Relaxed structures: SnGe5N8

In SnGe5N8, one N atom in 16 (next to 4 Ge) was replaced by C, O or S. All runs used one cell of 28 atoms, in which the atoms and the lattice relaxed.

C substituting for N (next to 4 Ge) in SnGe5N8 (R-3m), 1 in 16, spin-polarized, relaxed in PBE (GPAW):
28
Lattice="-2.9845 5.1693 0 2.9845 5.1693 0 -2.9845 1.7231 -9.9194" pbc="T T T"
N -2.985 3.513 -8.781
N -4.419 5.997 -8.781
N -1.55 5.997 -8.781
C -2.985 8.616 -8.763
Ge 0 6.892 -8.085
Sn -2.985 5.169 -7.432
Ge -2.985 8.616 -6.74
N -1.563 4.349 -6.07
N -2.985 6.811 -6.07
N 0 6.892 -6.079
N -1.422 9.518 -6.07
Ge -2.985 3.453 -4.957
Ge -4.471 6.027 -4.957
Ge -1.498 6.027 -4.957
N -1.555 2.548 -3.828
N -2.985 5.169 -3.831
N 0 5.242 -3.828
N -1.43 7.718 -3.828
Ge 0 3.446 -3.165
Sn 0 6.892 -2.489
Ge -2.985 5.169 -1.851
N -1.44 6.061 -1.161
N 1.44 6.061 -1.161
N 0 8.555 -1.161
N 0 3.446 -1.118
Ge 0 5.176 -0.018
Ge -1.486 7.751 -0.018
Ge 1.486 7.751 -0.018

O substituting for N (next to 4 Ge) in SnGe5N8 (R-3m), 1 in 16, relaxed in PBE (GPAW):
28
Lattice="-2.9909 5.1804 0 2.9909 5.1804 0 -2.9909 1.7268 -9.9576" pbc="T T T"
N -2.991 3.532 -8.832
N -4.419 6.005 -8.832
N -1.563 6.005 -8.832
O -2.991 8.634 -8.79
Ge 0 6.907 -8.123
Sn -2.991 5.18 -7.472
Ge -2.991 8.634 -6.705
N -1.566 4.358 -6.106
N -2.991 6.826 -6.106
N 0 6.907 -6.095
N -1.425 9.538 -6.106
Ge -1.496 6.044 -4.974
Ge 1.496 6.044 -4.974
Ge 0 8.634 -4.974
N -2.991 5.18 -3.858
N -1.558 2.554 -3.838
N 0 5.253 -3.838
N -1.433 7.734 -3.838
Ge 0 3.454 -3.177
Sn 0 6.907 -2.497
Ge -2.991 5.18 -1.837
N 0 3.454 -1.157
N -1.421 6.087 -1.118
N 1.421 6.087 -1.118
N 0 8.548 -1.118
Ge -1.463 2.609 -0.052
Ge 1.463 2.609 -0.052
Ge 0 5.143 -0.052

S substituting for N (next to 4 Ge) in SnGe5N8 (R-3m), 1 in 16, relaxed in PBE (GPAW):
28
Lattice="-3.0193 5.2295 0 3.0193 5.2295 0 -3.0193 1.7432 -10.125" pbc="T T T"
N -3.019 3.586 -9.041
N -4.443 6.051 -9.041
N -1.596 6.051 -9.041
S -3.019 8.716 -8.749
Ge 0 6.973 -8.33
Sn -3.019 5.23 -7.637
Ge -3.019 8.716 -6.459
N 0 6.973 -6.16
N -1.621 4.422 -6.148
N -3.019 6.844 -6.148
N -1.398 9.652 -6.148
Ge -1.514 6.099 -5.035
Ge 1.514 6.099 -5.035
Ge 0 8.721 -5.035
N -1.57 2.58 -3.908
N -3.019 5.23 -3.878
N 0 5.299 -3.908
N -1.449 7.81 -3.908
Ge 0 3.486 -3.249
Sn 0 6.973 -2.561
Ge -3.019 5.23 -1.906
N 0 3.486 -1.245
N -1.441 6.141 -1.199
N 1.441 6.141 -1.199
N 0 8.636 -1.199
Ge -1.439 2.655 -0.131
Ge 1.439 2.655 -0.131
Ge 0 5.149 -0.131
